Crystal record: Cs2PbCl2Br2 (I4/mmm)

The starting structure is a calculated one, made by putting other elements into a structure from the Materials Project or the Crystallography Open Database and relaxing it with the learned potential PET-OMat.

Structure relaxed by r2SCAN in our DFT code. Also run on that structure: the hybrid HSE06 (our DFT code). Relaxed separately: PBEsol (our DFT code).

Computing times, on virtual CPUs of a shared AMD EPYC server
Method | k-points | One run
r2SCAN (our DFT code) | 4×4×4 | 27 s on 1 CPU
PBEsol (our DFT code) | 4×4×4 | 18 s on 1 CPU
rSCAN (GPAW) | 4×4×4 | not given
mBEEF (VASP) | 4×4×4 | not given
HSE06 (our DFT code) | 3×3×3 | 73 s on 1 CPU
HSE06+BSE (VASP) | 4×4×4 | not given
One run is the wall time to compute the 7-atom cell from scratch, at fixed geometry with those k-points, plus any analysis of its bands, orbitals and charges, which differs between methods. The time of a method with +BSE in its name includes its semilocal bands and screening, but not the run whose gap it borrows.

Spin-orbit coupling is left out of the properties listed below, though the crystal holds Pb. The formation energy's elemental references include the Br2 molecule.

Property | r2SCAN | HSE06 | PBEsol
Band gap (eV) | 2.94 | 3.29 | 2.36
Formation energy (eV/atom) | −1.848 | n/a | −1.636
Volume per atom (Å³) | 41.53 | n/a | 40.04
Bulk modulus (GPa) | n/a | n/a | 17
Harmonic-mean electron mass (m_e) | 0.337 | n/a | 0.308
Harmonic-mean hole mass (m_e) | 0.41 | n/a | 0.36

In r2SCAN the gap is direct; the valence edge is mainly Cl p, Pb s and Br p; the conduction edge is mainly Pb p. Local-orbital LDA in the program SIESTA disagrees on the volume per atom, giving 36.84 Å³. Excitons were added by the Bethe-Salpeter equation (HSE06+BSE, in VASP), on r2SCAN bands moved rigidly to the gap of HSE06. In tests, such excitons' binding energies lay 10 to 90% above those of published calculations. The ions are held still. In a polar crystal their screening weakens the real binding, at times severalfold if it is well under 1 eV. HSE06's gap is often 1 to 3 eV too narrow in a wide-gap crystal, and about 1 eV in a thin film, which puts the excitons too low by as much, and an index up to 15% too high. In HSE06+BSE, the lowest direct exciton's binding energy is 0.89 eV and the lowest bright exciton's energy is 2.40 eV. The binding energy counts from the smallest direct gap, and that exciton is bright.

At 0 K, r2SCAN finds no imaginary vibration at the zone centre, though PBEsol finds a vibration that is very soft or unstable.

The crystal is tetragonal (I4/mmm). Its primitive cell in POSCAR format:
Cs2PbCl2Br2
1.0
0 -5.6585 0
-5.6585 0 0
2.8293 -2.8293 -9.08
Cl Br Cs Pb
2 2 2 1
Direct
0.5 0 0
0 0.5 0
0.1656 0.8344 0.6688
0.8344 0.1656 0.3312
0.3635 0.6365 0.273
0.6365 0.3635 0.727
0 0 0

Pb has 2 Br at 3.01 and 4 Cl at 2.83 Å.